Relaxed structures: Zn3AlGaO6

One point defect at a time was put into Zn3AlGaO6: O vacancy (site 6 of 6); Zn interstitial. The perfect cell has 33 atoms. Its lattice was held, and the atoms relaxed.

A neutral O vacancy (site 6 of 6) in Zn3AlGaO6 (R3m), 33-atom cell, relaxed in PBE (VASP):
32
Lattice="0 5.5251 0 4.7849 2.7625 0 -1.595 -0.9208 -13.9764" pbc="T T T"
Ga 3.19 6.999 -13.599
O 1.563 2.7 -13.087
O 0.031 5.463 -13.087
Zn 3.191 5.665 -11.336
Zn 0.012 0.085 -11.067
Zn 1.584 2.847 -11.068
O 3.19 1.921 -10.363
O -0.058 1.953 -10.419
O 1.654 4.715 -10.421
Zn -0.018 1.889 -8.41
Zn 3.19 1.869 -8.379
Zn 1.612 4.648 -8.414
O 0.011 0.041 -7.656
O 1.587 2.803 -7.653
O 3.186 5.557 -7.626
Al 0.002 0.031 -5.725
O 0.001 1.867 -5.708
O 3.195 1.867 -5.706
Al 1.593 2.783 -5.722
O 1.588 4.624 -5.696
Al 3.189 5.544 -5.71
O -0.001 0.038 -3.765
O 1.602 2.757 -3.773
O 3.184 5.522 -3.772
Zn 1.57 4.602 -3.065
Zn 3.213 7.368 -3.062
Zn 0.001 1.87 -3.002
O 0 2.004 -0.991
O 1.566 4.437 -1.044
O 3.219 7.199 -1.043
Ga 1.705 2.572 -0.205
Ga 3.079 5.335 -0.206

A neutral Zn interstitial in Zn3AlGaO6 (R3m), 33-atom cell, relaxed in PBE (VASP):
34
Lattice="0 5.5251 0 4.7849 2.7625 0 -1.595 -0.9208 -13.9764" pbc="T T T"
Ga -1.134 4.695 -13.906
Ga 1.625 5.778 -13.466
O -0.243 0.461 -12.866
O 1.95 2.141 -12.908
O -0.976 3.05 -12.904
Zn 1.702 2.743 -11.056
Zn 3.345 5.535 -10.996
Zn 0.026 0.038 -10.912
O 1.688 4.61 -10.424
O 0.124 1.873 -10.247
O 3.27 7.357 -10.243
Zn 1.583 4.584 -8.419
Zn -0.014 1.832 -8.298
Zn 3.162 7.343 -8.291
O 1.573 2.782 -7.631
O 0.009 5.495 -7.647
O 3.148 5.484 -7.64
Al -0.045 5.492 -5.757
O 3.146 7.335 -5.781
O -0.045 1.818 -5.747
Al 1.561 2.745 -5.745
O 1.563 4.591 -5.708
Al 3.148 5.508 -5.736
O -0.107 -0.054 -3.876
O 1.55 2.724 -3.868
O 3.154 5.53 -3.807
Zn -0.038 1.781 -3.211
Zn 1.522 4.589 -3.234
Zn 3.116 1.826 -3.036
O 1.29 4.495 -1.281
O 0.067 1.548 -1.243
O 2.841 2.183 -1.149
Ga 1.168 2.791 -0.35
Zn 3.121 4.534 -0.291
